Monoclinic YInI6 from first principles

The starting structure is a calculated one from the Open Quantum Materials Database.

How was it computed?
We optimised the atoms and lattice with plane-wave HSE06+D3 in VASP, keeping the symmetry. For comparison we relaxed it with r2SCAN+D3(BJ) (our DFT code) and the machine-learned potential PET-OMAD-S+D3(BJ).

Computing times, on virtual CPUs of a shared AMD EPYC server
Method | k-points | One run
HSE06+D3 (VASP) | 2×2×2 | not given
r2SCAN+D3(BJ) (our DFT code) | 4×4×4 | 1.8 min on 1 CPU
r2SCAN (our DFT code) | 4×4×4 | 82 s on 1 CPU
MS1 (VASP) | 4×4×4 | not given
HISS (our DFT code) | 2×2×2 | 74 s on 1 CPU
PET-OMAD-S+D3(BJ) | n/a | under 1 s on 1 CPU
One run is the wall time to compute the 8-atom cell from scratch, at fixed geometry with those k-points, plus any analysis of its bands, orbitals and charges, which differs between methods. Semilocal runs correct the energies, forces and stresses of HSE06+D3 (VASP) for a coarse k-mesh, and a single run's time leaves them out.

Spin-orbit coupling is left out of the properties listed below, though the crystal holds I. The formation energy's elemental references include the I2 molecule. HSE06+D3 (VASP): In tests on layered crystals, this functional mostly had a layer's own lattice within 1%, but put the layers 2 to 3% too far apart. The HSE06+D3 k-mesh is coarse, which can put its gap about 0.05 eV off.

Where are the atoms?
{"space_group": "C2 (No. 5)", "abc_angstrom": [7.468, 12.943, 7.576], "angles": [90, 108.57, 90], "sites": [["Y", "2a", 0, 0.9995, 0], ["In", "2a", 0, 0.3323, 0], ["I", "4c", 0.2264, 0.1705, 0.2417], ["I", "4c", 0.2588, 0.8379, 0.2375], ["I", "4c", 0.2448, 0.4885, 0.2393]]}

What is known of its stability?
At 0 K, rVV10 in our DFT code finds no imaginary vibration at the zone centre.

What does the calculation predict?
Property | Method and value
Band gap (eV) | HSE06+D3 gives 2.60, r2SCAN+D3(BJ) gives 1.90
Formation energy (eV/atom) | r2SCAN+D3(BJ) gives −1.399, PET-OMAD-S+D3(BJ) gives −1.314
Volume per atom (Å³) | HSE06+D3 gives 43.38, r2SCAN+D3(BJ) gives 41.57, PET-OMAD-S+D3(BJ) gives 36.32
Bulk modulus (GPa) | PET-OMAD-S+D3(BJ) gives 17

In HSE06+D3 the gap is indirect; the valence edge is mainly I p; the conduction edge is mainly In s and I p. rVV10 in our DFT code disagrees on the band gap, giving 1.16 eV.